Relaxed structures: CrPd14Ag

In CrPd14Ag, one Pd atom in 28 (site 1 of 5) was replaced by Ni or In. All runs used one cell of 32 atoms, in which the atoms and the lattice relaxed.

CrPd14Ag (P4/mmm), spin-polarized, relaxed in r2SCAN:
{"group": "P4/mmm", "cell": {"a": 5.554, "c": 7.787}, "sites": [["Ag", "1c", 0.5, 0.5, 0], ["Cr", "1a", 0, 0, 0], ["Pd", "1b", 0, 0, 0.5], ["Pd", "1d", 0.5, 0.5, 0.5], ["Pd", "2e", 0, 0.5, 0.5], ["Pd", "2f", 0, 0.5, 0], ["Pd", "8r", 0.2468, 0.2468, 0.2487]]}

CrPd14Ag (P4/mmm), spin-polarized, relaxed in HSE06:
{"group": "P4/mmm", "cell": {"a": 5.578, "c": 7.778}, "sites": [["Ag", "1c", 0.5, 0.5, 0], ["Cr", "1a", 0, 0, 0], ["Pd", "1b", 0, 0, 0.5], ["Pd", "1d", 0.5, 0.5, 0.5], ["Pd", "2e", 0, 0.5, 0.5], ["Pd", "2f", 0, 0.5, 0], ["Pd", "8r", 0.2466, 0.2466, 0.2485]]}

Ni substituting for Pd (site 1 of 5) in CrPd14Ag (P4/mmm), 1 in 28, spin-polarized, relaxed in r2SCAN:
{"group": "I4/mmm", "cell": {"a": 7.825, "c": 15.592}, "sites": [["Ag", "4d", 0, 0.5, 0.25], ["Cr", "4e", 0, 0, 0.2521], ["Ni", "2a", 0, 0, 0], ["Pd", "2b", 0, 0, 0.5], ["Pd", "4c", 0, 0.5, 0], ["Pd", "8f", 0.25, 0.25, 0.25], ["Pd", "8h", 0.2445, 0.2445, 0], ["Pd", "16n", 0, 0.2445, 0.1251], ["Pd", "16n", 0, 0.248, 0.3754]]}

Ni substituting for Pd (site 1 of 5) in CrPd14Ag (P4/mmm), 1 in 28, spin-polarized, relaxed in PBEsol:
{"group": "I4/mmm", "cell": {"a": 7.755, "c": 15.377}, "sites": [["Ag", "4d", 0, 0.5, 0.25], ["Cr", "4e", 0, 0, 0.2509], ["Ni", "2a", 0, 0, 0], ["Pd", "2b", 0, 0, 0.5], ["Pd", "4c", 0, 0.5, 0], ["Pd", "8f", 0.25, 0.25, 0.25], ["Pd", "8h", 0.2466, 0.2466, 0], ["Pd", "16n", 0, 0.2435, 0.125], ["Pd", "16n", 0, 0.2469, 0.3744]]}

Ni substituting for Pd (site 1 of 5) in CrPd14Ag (P4/mmm), 1 in 28, spin-polarized, relaxed in HSE06 (doubtful):
{"group": "I4/mmm", "cell": {"a": 7.884, "c": 15.489}, "sites": [["Ag", "4d", 0, 0.5, 0.25], ["Cr", "4e", 0, 0, 0.2527], ["Ni", "2a", 0, 0, 0], ["Pd", "2b", 0, 0, 0.5], ["Pd", "4c", 0, 0.5, 0], ["Pd", "8f", 0.25, 0.25, 0.25], ["Pd", "8h", 0.2473, 0.2473, 0], ["Pd", "16n", 0, 0.2437, 0.1251], ["Pd", "16n", 0, 0.248, 0.3753]]}

In substituting for Pd (site 1 of 5) in CrPd14Ag (P4/mmm), 1 in 28, spin-polarized, relaxed in r2SCAN:
{"group": "I4/mmm", "cell": {"a": 7.877, "c": 15.618}, "sites": [["Ag", "4d", 0, 0.5, 0.25], ["Cr", "4e", 0, 0, 0.2511], ["In", "2a", 0, 0, 0], ["Pd", "2b", 0, 0, 0.5], ["Pd", "4c", 0, 0.5, 0], ["Pd", "8f", 0.25, 0.25, 0.25], ["Pd", "8h", 0.249, 0.249, 0.5], ["Pd", "16n", 0, 0.2468, 0.3744], ["Pd", "16n", 0, 0.2484, 0.1261]]}

In substituting for Pd (site 1 of 5) in CrPd14Ag (P4/mmm), 1 in 28, spin-polarized, relaxed in PBEsol:
{"group": "I4/mmm", "cell": {"a": 7.802, "c": 15.457}, "sites": [["Ag", "4d", 0, 0.5, 0.25], ["Cr", "4e", 0, 0, 0.2509], ["In", "2a", 0, 0, 0], ["Pd", "2b", 0, 0, 0.5], ["Pd", "4c", 0, 0.5, 0], ["Pd", "8f", 0.25, 0.25, 0.25], ["Pd", "8h", 0.2486, 0.2486, 0.5], ["Pd", "16n", 0, 0.2459, 0.3738], ["Pd", "16n", 0, 0.2482, 0.1267]]}

In substituting for Pd (site 1 of 5) in CrPd14Ag (P4/mmm), 1 in 28, spin-polarized, relaxed in HSE06 (doubtful):
{"group": "I4/mmm", "cell": {"a": 7.903, "c": 15.631}, "sites": [["Ag", "4d", 0, 0.5, 0.25], ["Cr", "4e", 0, 0, 0.2527], ["In", "2a", 0, 0, 0], ["Pd", "2b", 0, 0, 0.5], ["Pd", "4c", 0, 0.5, 0], ["Pd", "8f", 0.25, 0.25, 0.25], ["Pd", "8h", 0.2496, 0.2496, 0.5], ["Pd", "16n", 0, 0.2473, 0.3748], ["Pd", "16n", 0, 0.2475, 0.1261]]}
